Relaxed structures: Cu2InAlO4

Films of Cu2InAlO4 with (010) faces were cut to different thicknesses. Each has the bulk's composition, and bare surfaces. Indices refer to the conventional cell of the ordered crystal (C2/m). On the hexagonal axes of the simpler crystal in which Al and In aren't told apart, (010) is of the type {11-20}. The in-plane lattice was held at the bulk's, and all atoms relaxed.

Cu2InAlO4 (C2/m), relaxed in PBE (GPAW):
{"group": "C2/m", "cell": {"a": 11.692, "b": 3.095, "c": 5.48, "beta": 98.24}, "sites": [["Al", "2b", 0, 0.5, 0], ["Cu", "4i", 0.2482, 0, 0.2141], ["In", "2c", 0, 0, 0.5], ["O", "4i", 0.0863, 0, 0.1684], ["O", "4i", 0.0891, 0.5, 0.7296]]}

The (010) surface of Cu2InAlO4 (C2/m), 4.6 Å film, relaxed in PBE (GPAW):
24
Lattice="5.4795 -0.0028 0 -1.6706 11.5728 0 0 0 16.0971" pbc="T T F"
O 4.029 0.952 6.39
O -0.22 10.618 6.39
In 1.904 5.785 6.503
Cu 3.837 2.839 6.566
O 3.679 4.712 6.598
O 0.13 6.858 6.598
Cu -0.028 8.731 6.566
Al 0 0 6.743
In 2.74 -0.001 8.049
O 0.846 1.045 8.049
Cu 0.702 2.901 8.049
O 0.735 4.732 8.049
Al -0.835 5.786 8.049
O 3.074 6.838 8.049
Cu 3.107 8.669 8.049
O 2.963 10.525 8.049
Al 0 0 9.354
Cu 3.837 2.839 9.531
O 3.679 4.712 9.499
O 0.13 6.858 9.499
Cu -0.028 8.731 9.531
In 1.904 5.785 9.594
O 4.029 0.952 9.707
O -0.22 10.618 9.707

The (010) surface of Cu2InAlO4 (C2/m), 6.2 Å film, relaxed in PBE (GPAW):
32
Lattice="5.4795 -0.0028 0 -1.6706 11.5728 0 0 0 17.6456" pbc="T T F"
O 4.083 0.943 6.417
O -0.274 10.627 6.417
O 3.694 4.707 6.515
In 1.904 5.785 6.524
O 0.115 6.863 6.515
Cu 3.878 2.83 6.551
Cu -0.07 8.74 6.551
Al 0 0 6.986
Al -0.835 5.786 7.793
In 2.74 -0.001 7.865
O 0.765 4.747 8.007
O 3.044 6.823 8.007
O 0.857 1.027 8.228
Cu 0.78 2.896 8.17
Cu 3.029 8.674 8.17
O 2.951 10.543 8.228
O 3.787 4.757 9.417
O 0.022 6.813 9.417
Cu 3.864 2.887 9.476
Cu -0.055 8.683 9.476
O 3.879 1.036 9.639
O -0.071 10.534 9.639
In 1.904 5.785 9.781
Al 0 0 9.852
Al -0.835 5.786 10.66
In 2.74 -0.001 11.122
O 0.951 1.077 11.131
Cu 0.766 2.954 11.094
Cu 3.043 8.616 11.094
O 2.858 10.493 11.131
O 0.562 4.84 11.229
O 3.247 6.73 11.229

The (010) surface of Cu2InAlO4 (C2/m), 7.7 Å film, relaxed in PBE (GPAW):
40
Lattice="5.4795 -0.0028 0 -1.6706 11.5728 0 0 0 19.1941" pbc="T T F"
O 4.056 0.937 6.366
O -0.248 10.633 6.366
In 1.904 5.785 6.494
Cu 3.866 2.823 6.578
O 3.683 4.687 6.649
O 0.126 6.883 6.649
Cu -0.057 8.747 6.578
Al 0 0 6.861
In 2.74 -0.001 7.887
O 0.769 4.74 8.009
Al -0.835 5.786 8.011
O 3.04 6.83 8.009
Cu 0.732 2.893 8.142
Cu 3.077 8.677 8.142
O 0.813 1.027 8.151
O 2.996 10.543 8.151
Al 0 0 9.597
O 3.808 1.01 9.597
Cu 3.83 2.904 9.597
O 3.848 4.797 9.597
In 1.904 5.785 9.597
O -0.039 6.773 9.597
Cu -0.021 8.666 9.597
O 0.001 10.56 9.597
O 0.813 1.027 11.043
O 2.996 10.543 11.043
Cu 0.732 2.893 11.052
Cu 3.077 8.677 11.052
O 0.769 4.74 11.185
Al -0.835 5.786 11.183
O 3.04 6.83 11.185
In 2.74 -0.001 11.307
Al 0 0 12.333
O 3.683 4.687 12.545
O 0.126 6.883 12.545
Cu 3.866 2.823 12.617
Cu -0.057 8.747 12.617
In 1.904 5.785 12.7
O 4.056 0.937 12.829
O -0.248 10.633 12.829
